Relaxed structures: Mg2CuTeO6

One point defect at a time was put into Mg2CuTeO6: O vacancy (site 5 of 6); Mg vacancy (5-fold site). The perfect cell has 30 atoms. Its lattice was held, and the atoms relaxed.

A neutral O vacancy (site 5 of 6) in Mg2CuTeO6 (P1), 30-atom cell, spin-polarized, relaxed in r2SCAN:
29
Lattice="-2.6161 1.9638 -4.6224 4.979 -2.6358 -4.6404 -7.4499 -4.6144 -0.0057" pbc="T T T"
Mg -0.147 -2.496 -8.635
O -4.202 -4.197 -7.804
O -1.879 -2.495 -7.7
Te -0.062 0.525 -6.935
Te -2.525 -4.007 -6.766
Mg -2.636 -0.961 -6.377
Mg 2.495 -1.002 -6.224
O -8.244 -2.826 -5.595
O -3.383 -2.716 -5.611
O -0.846 -0.784 -5.599
O -3.162 -5.384 -5.538
O -5.998 -4.123 -5.489
O -1.021 -4.051 -5.498
O 1.648 -2.685 -5.528
Cu -5.021 -2.751 -4.572
Cu -0.089 -2.549 -4.615
Mg -0.07 0.296 -4.028
Mg -2.411 -4.373 -3.867
O -1.58 -2.656 -3.16
O -4.167 -1.427 -3.201
O 0.735 -1.404 -3.176
O -4.231 -4.362 -3.084
O -6.567 -2.72 -3.146
O -1.896 0.244 -3.037
Te -2.549 -1.313 -2.167
Mg -5.014 -3.033 -1.739
O -3.21 -2.695 -1.012
O -1.046 -1.352 -0.822
Cu -7.332 -4.621 -0.084

A neutral O vacancy (site 5 of 6) in Mg2CuTeO6 (P1), 30-atom cell, spin-polarized, relaxed in PBEsol:
29
Lattice="-2.6227 1.9837 -4.6301 4.9834 -2.6417 -4.6346 -7.4553 -4.6313 -0.0006" pbc="T T T"
Mg -0.149 -2.507 -8.636
O -4.231 -4.206 -7.793
O -1.894 -2.48 -7.709
Te -0.068 0.577 -6.94
Te -2.533 -4.007 -6.767
Mg -2.637 -0.951 -6.378
Mg 2.5 -1.004 -6.214
O -8.258 -2.815 -5.593
O -3.393 -2.704 -5.6
O -0.818 -0.794 -5.623
O -3.15 -5.406 -5.532
O -5.998 -4.118 -5.491
O -1.016 -4.049 -5.485
O 1.651 -2.692 -5.496
Cu -5.015 -2.758 -4.557
Cu -0.091 -2.543 -4.614
Mg -0.083 0.312 -4.033
Mg -2.399 -4.393 -3.862
O -6.564 -2.726 -3.159
O -1.564 -2.667 -3.173
O -4.189 -1.437 -3.193
O 0.724 -1.402 -3.182
O -4.247 -4.349 -3.115
O -1.913 0.256 -3.048
Te -2.549 -1.32 -2.165
Mg -5.027 -3.03 -1.731
O -3.208 -2.726 -1.016
O -1.046 -1.369 -0.807
Cu -7.359 -4.637 -0.055

A neutral Mg vacancy (5-fold site) in Mg2CuTeO6 (P1), 30-atom cell, spin-polarized, relaxed in r2SCAN:
29
Lattice="-2.6161 1.9638 -4.6224 4.979 -2.6358 -4.6404 -7.4499 -4.6144 -0.0057" pbc="T T T"
Cu 2.302 -0.688 -9.236
O -4.201 -4.095 -7.836
O 0.911 -0.649 -7.821
O -1.923 -2.439 -7.674
Te -2.558 -3.945 -6.832
Te -0.103 0.6 -6.836
Mg 2.369 -0.984 -6.391
Mg -2.581 -1.031 -6.313
O -3.206 -5.334 -5.646
O 1.568 -2.708 -5.594
O -0.761 -0.727 -5.608
O -6.061 -3.961 -5.514
O -1.012 -4.04 -5.471
O -3.353 -2.722 -5.479
Cu -5.052 -2.477 -4.592
Cu 0.029 -2.75 -4.512
Mg -2.499 -4.324 -3.94
Mg -0.037 0.258 -3.933
O 0.848 -1.502 -3.267
O -6.567 -2.659 -3.194
O -1.468 -2.728 -3.187
O -4.343 -4.429 -3.137
O -4.092 -1.652 -3.059
O -1.832 0.141 -2.997
Te -2.489 -1.387 -2.059
Mg -5.031 -2.993 -1.752
O -3.138 -2.937 -1.064
O -5.843 -4.697 -1.015
O -0.94 -1.416 -0.941

A neutral Mg vacancy (5-fold site) in Mg2CuTeO6 (P1), 30-atom cell, spin-polarized, relaxed in PBEsol (doubtful):
29
Lattice="-2.6227 1.9837 -4.6301 4.9834 -2.6417 -4.6346 -7.4553 -4.6313 -0.0006" pbc="T T T"
Cu 2.337 -0.687 -9.192
O -4.255 -4.114 -7.881
O 0.926 -0.693 -7.855
O -1.954 -2.447 -7.705
Te -2.565 -3.956 -6.836
Te -0.099 0.6 -6.846
Mg 2.368 -0.986 -6.372
Mg -2.592 -1.024 -6.324
O -3.231 -5.328 -5.649
O 1.562 -2.688 -5.595
O -0.758 -0.737 -5.633
O -6.075 -3.975 -5.514
O -1.027 -4.045 -5.464
O -3.372 -2.71 -5.492
Cu -5.058 -2.445 -4.591
Cu 0.025 -2.754 -4.511
Mg -2.513 -4.308 -3.943
Mg -0.014 0.247 -3.93
O 0.852 -1.515 -3.264
O -6.568 -2.672 -3.204
O -1.456 -2.728 -3.167
O -4.353 -4.449 -3.108
O -4.103 -1.661 -3.067
O -1.812 0.15 -2.999
Te -2.489 -1.369 -2.052
Mg -5.034 -2.987 -1.739
O -3.129 -2.908 -1.05
O -5.876 -4.707 -0.978
O -0.901 -1.389 -0.9
